Relaxed structures: MgZnO2

Biaxial strain was applied to MgZnO2 in the (0001) plane. Positive strain is tensile. Indices refer to the conventional cell of the ordered crystal (R-3m). On the cubic axes of the simpler crystal in which Mg and Zn aren't told apart, (0001) is of the type {111}. The atoms and the rest of the lattice relaxed, so that the only stress is the imposed one.

MgZnO2 (R-3m), -1.5% biaxial strain in the (0001) plane, relaxed in PBEsol (VASP):
{"group": "R-3m", "cell": {"a": 2.962, "c": 14.757}, "sites": [["Mg", "3b", 0, 0, 0.5], ["O", "6c", 0, 0, 0.2474], ["Zn", "3a", 0, 0, 0]]}

MgZnO2 (R-3m), -3% biaxial strain in the (0001) plane, relaxed in PBEsol (VASP):
{"group": "R-3m", "cell": {"a": 2.917, "c": 14.896}, "sites": [["Mg", "3b", 0, 0, 0.5], ["O", "6c", 0, 0, 0.2472], ["Zn", "3a", 0, 0, 0]]}

MgZnO2 (R-3m), -4.5% biaxial strain in the (0001) plane, relaxed in PBEsol (VASP):
{"group": "R-3m", "cell": {"a": 2.872, "c": 15.038}, "sites": [["Mg", "3b", 0, 0, 0.5], ["O", "6c", 0, 0, 0.247], ["Zn", "3a", 0, 0, 0]]}

MgZnO2 (R-3m), -4.5% biaxial strain in the (0001) plane, other dimensions held, relaxed in PBEsol (VASP):
{"group": "R-3m", "cell": {"a": 2.872, "c": 14.62}, "sites": [["Mg", "3b", 0, 0, 0.5], ["O", "6c", 0, 0, 0.247], ["Zn", "3a", 0, 0, 0]]}
